Relaxed structures: Ag2CdSnSSe3

In Ag2CdSnSSe3, every Sn atom was replaced by Ti, Zr, Hf or Pb. Each began in the structure of Ag2CdSnSSe3, and the atoms and the lattice relaxed within its symmetry.

Ag2CdTiSSe3 (Amm2), relaxed in PBEsol (VASP):
{"group": "Amm2", "cell": {"a": 8.259, "b": 8.004, "c": 12.041}, "sites": [["Ag", "4d", 0, 0.2416, 0.9955], ["Ag", "4e", 0.5, 0.2222, 0.5013], ["Cd", "4c", 0.2473, 0, 0.23], ["S", "2a", 0, 0, 0.1187], ["S", "2b", 0.5, 0, 0.6467], ["Se", "2a", 0, 0, 0.6356], ["Se", "2b", 0.5, 0, 0.1086], ["Se", "8f", 0.2528, 0.2352, 0.8659], ["Ti", "4c", 0.2541, 0, 0.7465]]}

Ag2CdZrSSe3 (Amm2), relaxed in PBEsol (VASP):
{"group": "Amm2", "cell": {"a": 8.451, "b": 8.312, "c": 11.947}, "sites": [["Ag", "4d", 0, 0.2209, 0.9919], ["Ag", "4e", 0.5, 0.2423, 0.5044], ["Cd", "4c", 0.245, 0, 0.2356], ["S", "2a", 0, 0, 0.126], ["S", "2b", 0.5, 0, 0.6309], ["Se", "2a", 0, 0, 0.6156], ["Se", "2b", 0.5, 0, 0.1202], ["Se", "8f", 0.2543, 0.2408, 0.8695], ["Zr", "4c", 0.2515, 0, 0.7427]]}

Ag2CdHfSSe3 (Amm2), relaxed in PBEsol (VASP):
{"group": "Amm2", "cell": {"a": 8.413, "b": 8.258, "c": 12.008}, "sites": [["Ag", "4d", 0, 0.2214, 0.992], ["Ag", "4e", 0.5, 0.2412, 0.5034], ["Cd", "4c", 0.2454, 0, 0.2345], ["Hf", "4c", 0.2524, 0, 0.7438], ["S", "2a", 0, 0, 0.1254], ["S", "2b", 0.5, 0, 0.6339], ["Se", "2a", 0, 0, 0.6202], ["Se", "2b", 0.5, 0, 0.1188], ["Se", "8f", 0.2539, 0.2402, 0.8686]]}

Ag2CdPbSSe3 (Amm2), relaxed in PBEsol (VASP):
{"group": "Amm2", "cell": {"a": 8.626, "b": 8.56, "c": 11.738}, "sites": [["Ag", "4d", 0, 0.2328, 0.9979], ["Ag", "4e", 0.5, 0.2427, 0.5], ["Cd", "4c", 0.2447, 0, 0.2306], ["Pb", "4c", 0.2536, 0, 0.7503], ["S", "2a", 0, 0, 0.1185], ["S", "2b", 0.5, 0, 0.6124], ["Se", "2a", 0, 0, 0.604], ["Se", "2b", 0.5, 0, 0.1131], ["Se", "8f", 0.2498, 0.2373, 0.3785]]}
